Crystal record: BaCu2SiSe2Te2 (C2)

This crystal was modelled from BaAg2SiSe2Te2 (C2) by replacing Ag by Cu.

Method
Structure relaxed by HSE06 in our DFT code. Relaxed separately: r2SCAN (our DFT code) and the machine-learned potential PET-OMat-S.

Computing times, on virtual CPUs of a shared AMD EPYC server
Method | k-points | One run
HSE06 (our DFT code) | 4×4×4 | 1.9 min on 2 CPUs
r2SCAN (our DFT code) | 5×5×5 | 2.2 min on 1 CPU
r2SCAN+D3(BJ)-ATM (our DFT code) | 5×5×5 | 2.4 min on 2 CPUs
TASK (GPAW) | 5×5×5 | not given
HSE12s (our DFT code) | 3×3×3 | 1.8 min on 1 CPU
PET-OMat-S | n/a | under 1 s on 1 CPU
One run is the wall time to compute the 8-atom cell from scratch, at fixed geometry with those k-points, plus any analysis of its bands, orbitals and charges, which differs between methods. Semilocal runs correct the energies, forces and stresses of HSE06 (our DFT code) and HSE12s (our DFT code) for a coarse k-mesh, and a single run's time leaves them out.

An atom moved by 1.5 Å as the cell relaxed, so its bonds may not be those that it was built with. Spin-orbit coupling is left out of the properties listed below, though the crystal holds Te.

Properties
Property | Method and value
Band gap (eV) | HSE06 gives 1.86, r2SCAN gives 1.16
Formation energy (eV/atom) | HSE06 gives −0.775, r2SCAN gives −0.722, PET-OMat-S gives −0.604
Volume per atom (Å³) | HSE06 gives 27.83, r2SCAN gives 27.59, PET-OMat-S gives 28.06
Bulk modulus (GPa) | PET-OMat-S gives 30
Harmonic-mean electron mass (m_e) | r2SCAN gives 0.494
Harmonic-mean hole mass (m_e) | r2SCAN gives 1.40

In HSE06 the gap is indirect.

Stability
At 0 K, HSE06 finds no imaginary vibration at the zone centre.

Structure
The crystal is monoclinic (C2). Its primitive cell in extended XYZ format, in Å:
8
Lattice="4.7517 -4.4664 0.3187 4.7517 4.4664 0.3187 -4.2547 0 4.9592" pbc="T T T"
Si 2.624 -2.741 2.798
Se -0.284 0.411 2.204
Se 5.533 0.411 3.393
Cu 4.752 3.761 0.319
Cu 4.752 -2.645 0.319
Te 2.733 -1.281 4.843
Te 2.516 -1.281 0.754
Ba 2.624 1.831 2.798

Si has 2 Se at 2.28 and 2 Te at 2.51 Å.